Computed properties of Pb2Sn2TeS3 (P4/mmm)

Pb2Sn2TeS3 was built from PbCdS2 (Pmm2; itself made from PbS by substitution) by replacing Cd by Sn, then replacing 25% of the S by Te in an ordered pattern.

Method
Structure relaxed by r2SCAN in our DFT code. Relaxed separately: PBEsol (our DFT code), the machine-learned potential SevenNet-0 and MS1 (VASP).

Computing times, on virtual CPUs of a shared AMD EPYC server
Method | k-points | One run
r2SCAN (our DFT code) | 4×4×4 | 36 s on 1 CPU
r2SCAN (GPAW) | 4×4×4 | not given
PBEsol (our DFT code) | 4×4×4 | 14 s on 1 CPU
MS1 (VASP) | 4×4×4 | not given
HSE06 (PySCF) | 2×2×2 | not given
HSE12s (VASP) | 2×2×2 | not given
SevenNet-0 | n/a | under 1 s on 1 CPU
One run is the wall time to compute the 8-atom cell from scratch, at fixed geometry with those k-points, plus any analysis of its bands, orbitals and charges, which differs between methods.

A machine-learned potential finds that this structure, once disturbed, distorts and gains at least 43 meV per atom. The formation energy's elemental references include the S8 molecule. MS1 is a meta-GGA “made simple”, with one fitted parameter.

Structure
The crystal is tetragonal (P4/mmm). Its primitive cell in fractional coordinates:
a, b, c = 6.079, 6.079, 6.044 Å; α, β, γ = 90°, 90°, 90°
Te 0.375 0.875 0
S 0.875 0.375 0
S 0.875 0.875 0.5
S 0.375 0.375 0.5
Sn 0.375 0.875 0.5
Sn 0.875 0.375 0.5
Pb 0.875 0.875 0
Pb 0.375 0.375 0

Stability
The polar vibrations of monochalcogenides of Ge, Sn or Pb are sensitive to the pseudopotential, the basis and, with a narrow gap or none, the k-mesh. Under one functional, two programs can differ on them by tens of cm⁻¹, and even on whether the cell is stable, so a difference between methods needn't come from the functional. At 0 K, PBEsol finds it unstable, with imaginary vibration at the zone centre (down to 110i cm⁻¹).

Properties
Property | r2SCAN | PBEsol | SevenNet-0 | MS1
Formation energy (eV/atom) | −0.410 | −0.375 | −0.375 | −0.292
Volume per atom (Å³) | 27.92 | 26.84 | 28.19 | 27.74
Bulk modulus (GPa) | n/a | 57 | 47 | n/a
Shear modulus (GPa) | n/a | 30 | 19 | n/a
Debye temperature from elasticity (K) | n/a | 233 | 188 | n/a

It has no band gap in r2SCAN.